Relaxed structures from a DFT study of H on O's site in Ga2O3 (C2/m); threefold (two tetrahedral Ga neighbors) O site

They can include metastable forms, forms that only their symmetry keeps from distorting, and reference structures, such as a clean host or a free molecule. Many lattices were held, and may come from another functional.

A supercell with the defect (36 Ga, 1 H and 53 O atoms, charge +1), relaxed in r2SCAN:
90
Lattice="0 9.1397 0 7.5287 4.5699 -5.651 -10.8849 0 -5.6579" pbc="T T T"
O -3.633 6.098 -9.921
O -3.651 9.139 -9.936
O -3.632 12.179 -9.92
Ga -2.64 4.569 -9.636
Ga -2.639 7.623 -9.637
Ga -2.638 10.655 -9.637
O -5.907 4.57 -9.114
O 0.21 6.085 -9.117
O -5.93 7.621 -9.109
O 0.226 9.141 -9.094
O -5.931 10.658 -9.109
O 0.21 12.196 -9.117
O -2.169 4.569 -7.855
O -2.168 7.614 -7.856
O -2.167 10.664 -7.855
Ga -5.456 4.57 -7.329
Ga 0.596 6.098 -7.345
Ga -5.448 7.621 -7.332
Ga 0.683 9.14 -7.314
Ga -5.448 10.659 -7.332
Ga 0.597 12.181 -7.345
H 1.377 4.57 -7.113
O -4.459 3.046 -7.041
O -4.459 6.094 -7.041
O 1.65 7.579 -7.025
O -4.45 9.14 -7.027
O 1.65 10.701 -7.024
Ga -8.662 1.533 -6.714
Ga -2.56 3.047 -6.698
Ga -8.676 4.569 -6.705
Ga 3.811 4.568 -6.661
Ga -2.561 6.092 -6.698
Ga -8.662 7.605 -6.713
Ga 3.569 7.611 -6.693
Ga -2.535 9.139 -6.701
Ga 3.57 10.667 -6.694
O -6.783 1.525 -6.02
O -0.664 3.055 -5.998
O -6.781 4.57 -6.013
O 5.589 4.569 -5.997
O -0.665 6.087 -5.998
O -6.783 7.614 -6.02
O 5.471 7.602 -6.017
O -0.647 9.14 -5.995
O 5.472 10.676 -6.017
O -8.836 3.053 -5.304
O -2.72 4.57 -5.294
O 3.43 6.049 -5.319
O -8.836 6.087 -5.304
O -2.711 7.621 -5.291
O -8.847 9.14 -5.311
O 3.415 9.139 -5.305
O -2.71 10.661 -5.29
O 3.429 12.23 -5.32
Ga -6.952 3.057 -4.619
Ga -0.84 4.57 -4.588
Ga -6.952 6.085 -4.619
Ga 5.353 6.106 -4.582
Ga -0.818 7.62 -4.596
Ga -6.966 9.14 -4.65
Ga 5.319 9.139 -4.615
Ga -0.818 10.658 -4.595
Ga 5.353 12.173 -4.581
O 1.105 4.569 -4.392
O -5.048 3.043 -4.275
O -5.048 6.096 -4.275
O 1.098 7.611 -4.274
O 1.098 10.667 -4.274
O -5.075 9.14 -4.245
Ga -4.063 1.517 -4.006
Ga 2.091 3.054 -3.992
Ga -4.059 4.569 -3.988
Ga 2.091 6.084 -3.992
Ga -4.063 7.622 -4.005
Ga 2.09 9.139 -3.981
O -1.185 3.043 -3.437
O -1.182 6.096 -3.437
O -1.175 9.14 -3.426
O -3.678 1.482 -2.198
O 2.573 3.059 -2.222
O -3.621 4.569 -2.201
O 2.573 6.079 -2.221
O -3.672 7.654 -2.198
O 2.563 9.139 -2.208
Ga -0.703 3.048 -1.661
Ga -0.702 6.091 -1.66
Ga -0.611 9.14 -1.677
O 0.32 1.545 -1.378
O 0.298 4.569 -1.396
O 0.32 7.595 -1.377

A supercell with the defect (64 Ga, 1 H and 95 O atoms, charge +1), relaxed in r2SCAN:
160
Lattice="0 -12.1863 0 10.8849 0 5.6579 -2.7817 -6.0931 11.3065" pbc="T T T"
O -0.276 -10.658 1.389
O -0.302 -7.62 1.377
O -0.302 -4.566 1.377
O -0.276 -1.528 1.389
Ga 0.716 -12.186 1.673
Ga 0.715 -9.131 1.672
Ga 0.693 -6.093 1.666
Ga 0.716 -3.055 1.672
O 3.566 -10.674 2.189
O 3.581 -7.621 2.214
O 3.582 -4.566 2.214
O 3.566 -1.513 2.189
O 1.17 -6.093 3.443
O 1.179 -12.186 3.455
O 1.184 -9.143 3.452
O 1.184 -3.042 3.452
Ga 3.954 -10.662 3.96
Ga 4.044 -7.624 3.992
Ga 4.044 -4.563 3.992
Ga 3.954 -1.526 3.96
H 4.736 -12.187 4.191
O 5.01 -9.187 4.281
O 5.035 -6.094 4.284
O 5.01 -3 4.282
Ga 0.789 -13.71 4.614
Ga 0.789 -10.662 4.614
Ga 6.929 -9.145 4.618
Ga 0.814 -7.615 4.605
Ga 6.946 -6.093 4.607
Ga 0.814 -4.57 4.605
Ga 6.929 -3.04 4.619
Ga 7.165 -12.185 4.653
O 2.691 -13.699 5.303
O 8.945 -12.186 5.312
O 2.691 -10.673 5.303
O 8.83 -9.162 5.296
O 2.708 -7.62 5.301
O 8.831 -6.093 5.298
O 2.708 -4.566 5.301
O 8.83 -3.025 5.296
O 0.632 -12.186 6.016
O 6.786 -10.71 5.993
O 0.645 -9.143 6.012
O 6.776 -7.631 6.011
O 0.65 -6.093 6.006
O 6.776 -4.555 6.011
O 0.645 -3.043 6.012
O 6.786 -1.476 5.993
Ga 2.519 -12.186 6.713
Ga 8.708 -10.649 6.729
Ga 2.537 -9.133 6.708
Ga 8.67 -7.615 6.704
Ga 2.542 -6.093 6.698
Ga 8.67 -4.572 6.704
Ga 2.537 -3.054 6.708
Ga 8.708 -1.538 6.729
O 4.468 -12.186 6.903
O -1.7 -13.713 7.034
O -1.7 -10.66 7.034
O 4.456 -9.143 7.027
O -1.691 -7.617 7.036
O 4.452 -6.093 7.041
O -1.691 -4.57 7.036
O 4.456 -3.042 7.027
Ga -0.694 -15.232 7.323
Ga 5.443 -13.702 7.318
Ga -0.709 -12.186 7.326
Ga 5.443 -10.67 7.317
Ga -0.694 -9.141 7.323
Ga 5.446 -7.617 7.331
Ga -0.687 -6.094 7.314
Ga 5.446 -4.569 7.331
O 2.198 -13.71 7.861
O 8.333 -12.186 7.856
O 2.198 -10.663 7.861
O 8.307 -9.139 7.865
O 2.186 -7.614 7.863
O 8.31 -6.094 7.864
O 2.186 -4.573 7.863
O 8.307 -3.047 7.865
O -0.206 -15.223 9.096
O 5.915 -13.701 9.091
O -0.221 -12.186 9.099
O 5.915 -10.67 9.091
O -0.206 -9.15 9.096
O 5.917 -7.617 9.107
O -0.224 -6.093 9.095
O 5.918 -4.568 9.107
Ga 2.653 -13.71 9.643
Ga 8.776 -12.186 9.645
Ga 2.653 -10.662 9.644
Ga 8.78 -9.134 9.647
Ga 2.662 -7.616 9.635
Ga 8.788 -6.093 9.643
Ga 2.662 -4.57 9.635
Ga 8.78 -3.052 9.647
O 3.651 -15.232 9.933
O 9.773 -13.71 9.928
O 3.655 -12.186 9.905
O 9.774 -10.662 9.928
O 3.651 -9.141 9.933
O 9.785 -7.617 9.93
O 9.785 -4.569 9.93
O 3.65 -6.093 9.952
Ga -0.561 -16.746 10.251
Ga 5.56 -15.229 10.26
Ga -0.577 -13.706 10.26
Ga 5.56 -12.186 10.265
Ga -0.577 -10.667 10.26
Ga 5.56 -9.143 10.26
Ga -0.561 -7.626 10.25
Ga 5.565 -6.093 10.265
O 1.322 -16.755 10.946
O 1.322 -7.618 10.946
O 7.444 -15.234 10.958
O 1.319 -13.705 10.954
O 7.445 -12.186 10.956
O 1.319 -10.667 10.954
O 7.444 -9.139 10.957
O 7.453 -6.093 10.96
O -0.734 -15.227 11.664
O 5.389 -13.711 11.662
O -0.743 -12.186 11.668
O 5.389 -10.662 11.662
O -0.734 -9.146 11.664
O 5.39 -7.61 11.674
O -0.744 -6.093 11.653
O 5.39 -4.576 11.674
Ga 1.152 -15.221 12.342
Ga 1.153 -9.152 12.342
Ga 1.141 -6.093 12.312
Ga 7.275 -13.713 12.363
Ga 1.147 -12.187 12.361
Ga 7.275 -10.661 12.363
Ga 7.283 -7.616 12.36
Ga 7.283 -4.571 12.36
O 3.057 -15.236 12.692
O 3.062 -12.187 12.682
O 3.057 -9.137 12.692
O 3.029 -6.093 12.727
Ga 4.044 -16.762 12.961
Ga 4.055 -13.711 12.974
Ga 4.055 -10.663 12.975
Ga 4.044 -7.611 12.961
O 6.907 -15.239 13.526
O 6.912 -12.187 13.521
O 6.907 -9.134 13.526
O 6.924 -6.094 13.534
O 4.428 -16.798 14.769
O 4.501 -13.725 14.76
O 4.5 -10.647 14.76
O 4.427 -7.573 14.77
Ga 7.397 -15.228 15.299
Ga 7.395 -12.186 15.296
Ga 7.397 -9.145 15.298
Ga 7.489 -6.093 15.281
O 8.42 -16.734 15.587
O 8.392 -13.707 15.59
O 8.392 -10.665 15.59
O 8.42 -7.639 15.587

A supercell with the defect (36 Ga, 1 H and 53 O atoms, charge +1), relaxed in HSE06:
90
Lattice="0 9.1259 0 7.529 4.563 -5.6313 -10.8985 0 -5.6559" pbc="T T T"
O -3.646 6.09 -9.906
O -3.664 9.126 -9.92
O -3.646 12.161 -9.906
Ga -2.662 4.563 -9.621
Ga -2.661 7.612 -9.621
Ga -2.66 10.639 -9.621
O -5.903 4.563 -9.095
O 0.214 6.075 -9.092
O -5.926 7.611 -9.089
O 0.232 9.126 -9.068
O -5.927 10.642 -9.089
O 0.214 12.177 -9.093
O -2.205 4.563 -7.842
O -2.203 7.603 -7.843
O -2.202 10.649 -7.843
Ga -5.463 4.563 -7.313
Ga 0.585 6.096 -7.326
Ga -5.455 7.61 -7.315
Ga 0.68 9.127 -7.292
Ga -5.455 10.643 -7.315
Ga 0.585 12.157 -7.327
H 1.368 4.564 -7.089
O -4.476 3.041 -7.023
O -4.476 6.086 -7.024
O 1.637 7.567 -7.003
O -4.466 9.127 -7.011
O 1.637 10.686 -7.003
Ga -8.68 1.532 -6.711
Ga -2.577 3.043 -6.687
Ga -8.694 4.563 -6.702
Ga -2.577 6.083 -6.687
Ga -8.68 7.594 -6.71
Ga 3.56 7.599 -6.676
Ga -2.549 9.126 -6.69
Ga 3.561 10.652 -6.676
Ga 3.815 4.562 -6.641
O -6.801 1.523 -6.023
O -0.679 3.05 -5.995
O -6.798 4.563 -6.015
O 5.584 4.563 -5.988
O -0.681 6.079 -5.995
O -6.801 7.603 -6.023
O 5.465 7.591 -6.006
O -0.66 9.126 -5.991
O 5.465 10.66 -6.006
O -8.85 3.049 -5.291
O -2.731 4.563 -5.273
O 3.427 6.039 -5.295
O -8.85 6.076 -5.292
O -2.723 7.61 -5.269
O -8.861 9.126 -5.298
O 3.411 9.126 -5.28
O -2.721 10.644 -5.268
O 3.427 12.212 -5.296
Ga -6.966 3.052 -4.613
Ga -0.849 4.563 -4.576
Ga -6.966 6.074 -4.613
Ga 5.352 6.099 -4.56
Ga -0.828 7.609 -4.582
Ga -6.981 9.126 -4.643
Ga 5.317 9.126 -4.595
Ga -0.828 10.642 -4.582
Ga 5.352 12.153 -4.56
O 1.099 4.562 -4.387
O -5.059 3.038 -4.273
O -5.059 6.087 -4.273
O 1.092 7.599 -4.269
O 1.092 10.651 -4.269
O -5.086 9.126 -4.248
Ga -4.084 1.514 -4.001
Ga 2.076 3.05 -3.987
Ga -4.079 4.563 -3.986
Ga 2.076 6.075 -3.987
Ga -4.083 7.612 -4
Ga 2.075 9.125 -3.974
O -1.171 3.039 -3.426
O -1.168 6.085 -3.426
O -1.161 9.126 -3.414
O -3.706 1.477 -2.196
O 2.548 3.055 -2.22
O -3.65 4.562 -2.202
O 2.548 6.07 -2.22
O -3.701 7.646 -2.196
O 2.537 9.125 -2.205
Ga -0.7 3.044 -1.653
Ga -0.7 6.082 -1.652
Ga -0.606 9.126 -1.669
O 0.314 1.543 -1.369
O 0.29 4.563 -1.385
O 0.314 7.583 -1.369

A supercell with the defect (36 Ga, 1 H and 53 O atoms, charge +1), relaxed in PBEsol:
90
Lattice="0 9.148 0 7.5225 4.574 -5.6366 -10.8866 0 -5.6577" pbc="T T T"
O -3.644 6.104 -9.907
O -3.661 9.147 -9.922
O -3.643 12.191 -9.906
Ga -2.654 4.574 -9.622
Ga -2.654 7.63 -9.623
Ga -2.653 10.665 -9.623
O -5.924 4.575 -9.103
O 0.192 6.09 -9.101
O -5.947 7.63 -9.098
O 0.206 9.149 -9.079
O -5.947 10.669 -9.098
O 0.192 12.208 -9.101
O -2.171 4.573 -7.845
O -2.17 7.621 -7.846
O -2.169 10.674 -7.845
Ga -5.46 4.575 -7.322
Ga 0.59 6.105 -7.333
Ga -5.452 7.628 -7.325
Ga 0.675 9.149 -7.303
Ga -5.452 10.67 -7.325
Ga 0.591 12.192 -7.334
H 1.387 4.575 -7.095
O -4.467 3.049 -7.034
O -4.468 6.101 -7.034
O 1.639 7.588 -7.013
O -4.459 9.149 -7.018
O 1.639 10.71 -7.012
Ga -8.669 1.534 -6.713
Ga -2.568 3.05 -6.693
Ga -8.682 4.573 -6.704
Ga -2.569 6.097 -6.693
Ga -8.669 7.612 -6.713
Ga 3.558 7.618 -6.682
Ga -2.543 9.148 -6.696
Ga 3.559 10.676 -6.683
Ga 3.797 4.572 -6.649
O -6.789 1.527 -6.015
O -0.671 3.058 -5.987
O -6.788 4.574 -6.008
O 5.576 4.573 -5.983
O -0.673 6.093 -5.988
O -6.789 7.621 -6.015
O 5.462 7.609 -6.002
O -0.656 9.148 -5.985
O 5.463 10.685 -6.002
O -8.843 3.056 -5.302
O -2.728 4.575 -5.288
O -8.843 6.093 -5.303
O 3.419 6.056 -5.307
O -2.72 7.628 -5.285
O -8.854 9.148 -5.31
O 3.405 9.148 -5.293
O -2.718 10.672 -5.284
O 3.419 12.24 -5.308
Ga -6.959 3.059 -4.613
Ga -0.848 4.574 -4.577
Ga -6.958 6.09 -4.613
Ga 5.342 6.113 -4.566
Ga -0.826 7.628 -4.585
Ga -6.973 9.149 -4.644
Ga 5.31 9.149 -4.599
Ga -0.826 10.668 -4.584
Ga 5.343 12.185 -4.566
O 1.098 4.573 -4.39
O -5.054 3.046 -4.271
O -5.053 6.101 -4.27
O 1.09 7.618 -4.265
O 1.09 10.676 -4.264
O -5.082 9.148 -4.237
Ga -4.074 1.519 -4.002
Ga 2.077 3.057 -3.983
Ga -4.068 4.574 -3.984
Ga 2.077 6.089 -3.983
Ga -4.073 7.629 -4.002
Ga 2.078 9.147 -3.972
O -1.2 3.046 -3.431
O -1.195 6.102 -3.431
O -1.189 9.148 -3.419
O -3.681 1.484 -2.197
O 2.573 3.061 -2.217
O -3.618 4.573 -2.2
O 2.572 6.084 -2.216
O -3.674 7.66 -2.197
O 2.563 9.147 -2.202
Ga -0.705 3.051 -1.658
Ga -0.704 6.096 -1.657
Ga -0.614 9.148 -1.674
O 0.313 1.546 -1.375
O 0.292 4.573 -1.395
O 0.314 7.602 -1.374
